Relaxed structures: TiGeO4

In TiGeO4, every Ge atom was replaced by Si or Nb. Each began in the structure of TiGeO4, and the atoms and the lattice relaxed within its symmetry.

TiNbO4 (P-4m2), held on the lattice of TiGeO4, spin-polarized, relaxed in PBE (VASP):
{"group": "P-4m2", "cell": {"a": 3.318, "c": 5.595}, "sites": [["Nb", "1a", 0, 0, 0], ["O", "2g", 0, 0.5, 0.331], ["O", "2g", 0, 0.5, 0.8299], ["Ti", "1c", 0.5, 0.5, 0.5]]}
